Orthorhombic Ga7AlSb8 from first principles

The starting structure is that of GaSb (F-43m), with 1/8 of the Ga replaced by Al in one ordered arrangement.

PBEsol: plane-wave DFT (VASP), gave the structure
HSE06@PBE: hybrid DFT (GPAW), at the PBEsol geometry
PET-MAD-S 1.6: machine-learned potential, relaxed for itself
r2SCAN: meta-GGA DFT (GPAW), at the PBEsol geometry

Computing times, on virtual CPUs of a shared server
Method | k-points | One run
PBEsol (VASP) | 6×3×2 | not given
r2SCAN (GPAW) | 6×3×2 | 57 min on 8 CPUs
HSE06@PBE (GPAW) | 3×2×1 | 2.7 min on 4 CPUs
PET-MAD-S 1.6 | n/a | under 1 s on 1 CPU
One run is the wall time to compute the 16-atom cell from scratch, at fixed geometry with those k-points, plus any analysis of its bands, orbitals and charges, which differs between methods.

The crystal is orthorhombic (Pmm2). Its primitive cell in fractional coordinates:
a, b, c = 4.334, 8.67, 12.194 Å; α, β, γ = 90°, 90°, 90°
Al 0 0.5 0.0002
Ga 0 0 0.9998
Ga 0.5 0.2492 0.7493
Ga 0 0.5 0.5001
Ga 0.5 0.7507 0.2507
Ga 0.5 0.7508 0.7493
Ga 0 0 0.4999
Ga 0.5 0.2493 0.2507
Sb 0 0.2489 0.8742
Sb 0.5 0.5 0.625
Sb 0 0.7503 0.3753
Sb 0.5 0 0.1249
Sb 0 0.7511 0.8742
Sb 0.5 0 0.6243
Sb 0 0.2497 0.3753
Sb 0.5 0.5 0.1266

Al has 4 Sb at 2.66 Å; Ga has 4 Sb at 2.64 to 2.65 Å.

Band gap (eV): PBEsol gives 0.10, HSE06@PBE gives 0.79, r2SCAN gives 0.60
Formation energy (eV/atom): PBEsol gives −0.114, PET-MAD-S 1.6 gives −0.239
Volume per atom (Å³): PBEsol gives 28.64, PET-MAD-S 1.6 gives 28.99
Bulk modulus (GPa): PET-MAD-S 1.6 gives 49
Shear modulus (GPa): PET-MAD-S 1.6 gives 28
Highest TO phonon at Γ (cm⁻¹): PET-MAD-S 1.6 gives 321

The PBEsol gap is so narrow that the bands may be crossed or inverted.

At 0 K, local-orbital LDA in the program CP2K finds no imaginary vibration at the zone centre.